Relaxed structures: Hf3Zr3ZnBi2

One point defect at a time was put into Hf3Zr3ZnBi2: Zn-on-Zr antisite; Bi-on-Zr antisite; Hf-on-Bi antisite. The perfect cell has 27 atoms. Its lattice was held, and the atoms relaxed.

A neutral Zn-on-Zr antisite in Hf3Zr3ZnBi2 (P31m), 27-atom cell, relaxed in r2SCAN:
27
Lattice="3.8509 -6.6699 -3.8998 -7.7017 0 -3.8998 3.8509 6.6699 -3.8998" pbc="T T T"
Zn -0.066 0 -9.744
Hf -0.943 -1.57 -7.789
Hf 1.781 0 -7.813
Hf -0.943 1.57 -7.789
Bi -0.035 -4.468 -7.742
Bi -0.035 4.468 -7.742
Zr 1.53 -2.613 -5.865
Zr 4.618 0 -5.886
Zr 1.53 2.613 -5.865
Zr -2.401 -4.006 -5.82
Zr -3.096 0 -5.811
Zn -0.052 0 -5.847
Zr -2.401 4.006 -5.82
Bi -0.01 -4.478 -3.963
Hf 1.802 0 -3.96
Bi -0.01 4.478 -3.963
Hf 2.935 -5.088 -3.928
Bi 3.827 -2.211 -3.896
Hf -0.916 -1.598 -3.885
Hf -0.916 1.598 -3.885
Bi 3.827 2.211 -3.896
Hf 2.935 5.088 -3.928
Hf -5.914 0 -3.814
Zr 1.493 -2.667 -1.96
Zn -2.475 0 -1.973
Zn 0.144 0 -1.952
Zr 1.493 2.667 -1.96

A neutral Zn-on-Zr antisite in Hf3Zr3ZnBi2 (P31m), 27-atom cell, relaxed in PBEsol:
27
Lattice="3.8286 -6.6313 -3.8385 -7.6572 0 -3.8385 3.8286 6.6313 -3.8385" pbc="T T T"
Zn -0.075 0 -9.59
Hf -0.943 -1.574 -7.664
Hf 1.787 0 -7.702
Hf -0.943 1.574 -7.664
Bi -0.031 -4.444 -7.618
Bi -0.031 4.444 -7.618
Zr 1.521 -2.59 -5.775
Zn -0.045 0 -5.756
Zr 4.595 0 -5.79
Zr 1.521 2.59 -5.775
Zr -2.389 -3.985 -5.729
Zr -3.073 0 -5.725
Zr -2.389 3.985 -5.729
Hf 2.916 -5.049 -3.869
Bi -0.005 -4.451 -3.903
Hf 1.808 0 -3.896
Bi -0.005 4.451 -3.903
Hf 2.916 5.049 -3.869
Bi 3.805 -2.2 -3.835
Hf -0.915 -1.597 -3.823
Hf -0.915 1.597 -3.823
Bi 3.805 2.2 -3.835
Hf -5.863 0 -3.743
Zr 1.485 -2.647 -1.928
Zn -2.501 0 -1.94
Zn 0.138 0 -1.919
Zr 1.485 2.647 -1.928

A neutral Bi-on-Zr antisite in Hf3Zr3ZnBi2 (P31m), 27-atom cell, relaxed in r2SCAN:
27
Lattice="3.8509 -6.6699 -3.8998 -7.7017 0 -3.8998 3.8509 6.6699 -3.8998" pbc="T T T"
Zn -0.011 0 -9.747
Bi -0.06 -4.39 -7.846
Hf -0.933 -1.552 -7.812
Hf 1.833 0 -7.84
Hf -0.933 1.552 -7.812
Bi -0.06 4.39 -7.846
Bi 3.779 -2.276 -7.746
Bi 3.779 2.276 -7.746
Zr -2.359 -3.986 -5.854
Zr -3.073 0 -5.851
Zn -0.002 0 -5.88
Zr 4.636 0 -5.872
Zr -2.359 3.986 -5.854
Zr 1.474 -2.667 -5.834
Zr 1.474 2.667 -5.834
Hf 1.808 0 -3.972
Hf 2.948 -5.077 -3.884
Bi 3.829 -2.214 -3.909
Hf -0.91 -1.552 -3.906
Hf -0.91 1.552 -3.906
Bi 3.829 2.214 -3.909
Hf 2.948 5.077 -3.884
Hf -5.84 0 -3.776
Zr 1.495 -2.65 -1.963
Zr 1.495 2.65 -1.963
Bi -2.688 0 -1.929
Zn 0.216 0 -1.918

A neutral Bi-on-Zr antisite in Hf3Zr3ZnBi2 (P31m), 27-atom cell, relaxed in PBEsol:
27
Lattice="3.8286 -6.6313 -3.8385 -7.6572 0 -3.8385 3.8286 6.6313 -3.8385" pbc="T T T"
Zn -0.023 0 -9.599
Bi -0.053 -4.361 -7.725
Hf -0.933 -1.551 -7.687
Hf 1.843 0 -7.739
Hf -0.933 1.551 -7.687
Bi -0.053 4.361 -7.725
Bi 3.761 -2.268 -7.621
Bi 3.761 2.268 -7.621
Zr -2.343 -3.969 -5.764
Zr -3.05 0 -5.756
Zn 0.012 0 -5.792
Zr 4.614 0 -5.783
Zr -2.343 3.969 -5.764
Zr 1.467 -2.644 -5.741
Zr 1.467 2.644 -5.741
Hf 1.811 0 -3.903
Hf 2.921 -5.036 -3.827
Bi 3.809 -2.202 -3.847
Hf -0.911 -1.547 -3.844
Hf -0.911 1.547 -3.844
Bi 3.809 2.202 -3.847
Hf 2.921 5.036 -3.827
Hf -5.786 0 -3.704
Zr 1.486 -2.626 -1.93
Bi -2.724 0 -1.897
Zn 0.21 0 -1.88
Zr 1.486 2.626 -1.93

A neutral Hf-on-Bi antisite in Hf3Zr3ZnBi2 (P31m), 27-atom cell, relaxed in r2SCAN:
{"group": "R3", "cell": {"a": 13.34, "c": 11.7}, "sites": [["Bi", "3a", 0, 0, 0.0065], ["Bi", "3a", 0, 0, 0.6611], ["Bi", "9b", 0.0031, 0.3334, 0.6669], ["Hf", "3a", 0, 0, 0.3343], ["Hf", "9b", 0.1554, 0.7456, 0.6628], ["Hf", "9b", 0.157, 0.7464, 0.3363], ["Hf", "9b", 0.162, 0.7482, 0.9995], ["Zn", "9b", 0.0018, 0.6648, 0.8329], ["Zr", "9b", 0.0652, 0.2011, 0.1706], ["Zr", "9b", 0.0671, 0.2013, 0.4968], ["Zr", "9b", 0.0675, 0.1983, 0.8336]]}

A neutral Hf-on-Bi antisite in Hf3Zr3ZnBi2 (P31m), 27-atom cell, relaxed in PBEsol:
{"group": "R3", "cell": {"a": 13.263, "c": 11.516}, "sites": [["Bi", "3a", 0, 0, 0.0057], ["Bi", "3a", 0, 0, 0.6619], ["Bi", "9b", 0, 0.336, 0.3336], ["Hf", "3a", 0, 0, 0.3345], ["Hf", "9b", 0.1564, 0.7458, 0.6631], ["Hf", "9b", 0.1582, 0.7466, 0.336], ["Hf", "9b", 0.1629, 0.748, 0.9993], ["Zn", "9b", 0.0017, 0.6649, 0.8329], ["Zr", "9b", 0.0661, 0.2012, 0.1702], ["Zr", "9b", 0.0678, 0.2014, 0.4972], ["Zr", "9b", 0.068, 0.1987, 0.8336]]}
